Relaxed structures: MoCr8

Films of MoCr8 with (101) faces were cut to different thicknesses. Each has the bulk's composition, and bare surfaces. Indices refer to the conventional cell of the ordered crystal (I4/mmm). On the cubic axes of the simpler crystal in which Cr and Mo aren't told apart, (101) is of the type {310}. The in-plane lattice was held at the bulk's, and all atoms relaxed.

The (101) surface of MoCr8 (I4/mmm), 5.4 Å film, relaxed in r2SCAN:
18
Lattice="6.2596 0.0003 0 -0.33 6.2509 0 0 0 17.5406" pbc="T T F"
Cr 1.771 0.471 6.728
Cr 3.411 2.702 6.667
Cr 5.553 4.458 6.728
Mo 5.585 0.641 7.285
Cr 1.388 2.699 7.439
Cr 3.308 4.723 7.439
Cr 3.28 0.828 8.284
Cr 5.276 2.932 8.284
Cr 0.989 5 8.265
Cr 0.998 1.052 9.257
Cr 2.959 3.131 9.276
Cr 4.932 5.199 9.257
Cr 0.64 3.408 10.101
Cr 2.56 5.432 10.101
Mo 4.953 1.24 10.255
Cr 2.507 1.409 10.812
Cr 4.655 3.674 10.812
Cr 0.537 5.429 10.874

The (101) surface of MoCr8 (I4/mmm), 5.4 Å film, relaxed in PBEsol:
18
Lattice="6.2259 0.0004 0 -0.3281 6.2173 0 0 0 17.5406" pbc="T T F"
Cr 1.762 0.464 6.749
Cr 3.406 2.675 6.683
Cr 5.527 4.434 6.749
Mo 5.555 0.637 7.287
Cr 1.378 2.691 7.436
Cr 3.283 4.699 7.436
Cr 3.27 0.816 8.295
Cr 5.256 2.909 8.295
Cr 0.983 4.973 8.27
Cr 0.985 1.054 9.245
Cr 4.897 5.179 9.245
Cr 2.944 3.114 9.27
Cr 0.644 3.388 10.104
Cr 2.549 5.396 10.104
Mo 4.926 1.234 10.253
Cr 2.493 1.405 10.792
Cr 4.626 3.654 10.792
Cr 0.521 5.412 10.858

The (101) surface of MoCr8 (I4/mmm), 8.1 Å film, relaxed in r2SCAN:
27
Lattice="6.2596 0.0003 0 -0.33 6.2509 0 0 0 20.2531" pbc="T T F"
Cr 1.752 0.498 6.708
Cr 3.439 2.676 6.669
Cr 5.525 4.476 6.708
Mo 5.606 0.621 7.246
Cr 1.392 2.702 7.432
Cr 3.305 4.719 7.432
Cr 3.252 0.838 8.286
Cr 5.265 2.959 8.286
Cr 0.986 5.003 8.315
Cr 1.021 1.043 9.233
Cr 2.937 3.152 9.249
Cr 4.942 5.176 9.233
Mo 4.939 1.253 10.127
Cr 0.677 3.359 10.127
Cr 2.611 5.398 10.127
Cr 2.596 1.464 11.02
Cr 4.605 3.581 11.02
Cr 0.35 5.606 11.004
Cr 2.302 3.755 11.938
Cr 0.365 1.669 11.967
Cr 4.282 5.799 11.967
Cr -0.018 4.038 12.821
Cr 1.896 6.056 12.821
Mo 4.271 1.886 13.007
Cr 1.866 2.009 13.545
Cr 4.022 4.282 13.545
Cr -0.152 6.082 13.584

The (101) surface of MoCr8 (I4/mmm), 8.1 Å film, relaxed in PBEsol:
27
Lattice="6.2259 0.0004 0 -0.3281 6.2173 0 0 0 20.2531" pbc="T T F"
Cr 1.737 0.478 6.739
Cr 3.426 2.656 6.692
Cr 5.512 4.458 6.739
Mo 5.571 0.622 7.264
Cr 1.381 2.692 7.438
Cr 3.282 4.697 7.438
Cr 3.243 0.824 8.299
Cr 5.246 2.936 8.299
Cr 0.983 4.973 8.324
Cr 1.014 1.038 9.237
Cr 4.915 5.151 9.237
Cr 2.923 3.134 9.25
Mo 4.912 1.247 10.127
Cr 0.673 3.341 10.127
Cr 2.597 5.369 10.127
Cr 2.584 1.455 11.016
Cr 4.581 3.56 11.016
Cr 0.347 5.577 11.003
Cr 2.287 3.737 11.929
Cr 0.355 1.669 11.954
Cr 4.249 5.775 11.954
Cr -0.012 4.014 12.816
Cr 1.889 6.018 12.816
Mo 4.253 1.872 12.989
Cr 1.861 2.015 13.514
Cr 3.984 4.252 13.514
Cr -0.156 6.054 13.561

The (101) surface of MoCr8 (I4/mmm), 10.8 Å film, relaxed in r2SCAN:
36
Lattice="6.2596 0.0003 0 -0.33 6.2509 0 0 0 22.9655" pbc="T T F"
Cr 1.757 0.486 6.703
Cr 3.43 2.684 6.663
Cr 5.537 4.471 6.703
Mo 5.604 0.622 7.239
Cr 1.387 2.701 7.432
Cr 3.306 4.723 7.432
Cr 3.246 0.839 8.268
Cr 5.263 2.966 8.268
Cr 0.976 5.012 8.315
Cr 1.013 1.05 9.226
Cr 2.921 3.167 9.248
Cr 4.934 5.185 9.226
Mo 4.944 1.248 10.092
Cr 0.666 3.371 10.125
Cr 2.599 5.408 10.125
Cr 2.578 1.465 11.019
Cr 4.603 3.6 11.019
Cr 0.341 5.614 11.034
Cr 0.379 1.669 11.947
Cr 2.286 3.77 11.932
Cr 4.283 5.785 11.947
Cr 0.028 3.976 12.84
Cr 1.961 6.013 12.84
Mo 4.273 1.885 12.874
Cr 1.944 2.083 13.74
Cr 3.952 4.2 13.74
Cr -0.294 6.217 13.717
Cr 3.953 0.167 14.697
Cr 5.971 2.295 14.697
Cr 1.651 4.372 14.65
Cr 1.57 0.432 15.534
Cr 5.581 4.661 15.534
Mo 3.612 2.512 15.727
Cr 5.786 0.449 16.303
Cr 1.2 2.647 16.263
Cr 3.35 4.913 16.263

The (101) surface of MoCr8 (I4/mmm), 10.8 Å film, relaxed in PBEsol:
36
Lattice="6.2259 0.0004 0 -0.3281 6.2173 0 0 0 22.9655" pbc="T T F"
Cr 1.739 0.475 6.739
Cr 3.416 2.666 6.693
Cr 5.516 4.456 6.739
Mo 5.568 0.625 7.263
Cr 1.373 2.692 7.444
Cr 3.282 4.705 7.444
Cr 3.232 0.83 8.292
Cr 5.239 2.946 8.292
Cr 0.971 4.985 8.334
Cr 1.004 1.047 9.238
Cr 4.905 5.16 9.238
Cr 2.905 3.15 9.258
Mo 4.913 1.246 10.099
Cr 0.659 3.355 10.129
Cr 2.583 5.382 10.129
Cr 2.565 1.458 11.024
Cr 4.578 3.58 11.024
Cr 0.337 5.586 11.037
Cr 0.376 1.659 11.941
Cr 2.276 3.747 11.928
Cr 4.261 5.754 11.941
Cr 0.03 3.951 12.836
Cr 1.953 5.979 12.836
Mo 4.254 1.871 12.867
Cr 1.937 2.069 13.727
Cr 3.934 4.174 13.727
Cr -0.292 6.183 13.707
Cr 1.642 4.348 14.631
Cr 3.928 0.17 14.673
Cr 5.935 2.287 14.673
Cr 1.568 0.424 15.522
Cr 5.557 4.629 15.522
Mo 3.599 2.492 15.703
Cr 1.202 2.642 16.226
Cr 3.323 4.878 16.226
Cr 5.751 0.451 16.272
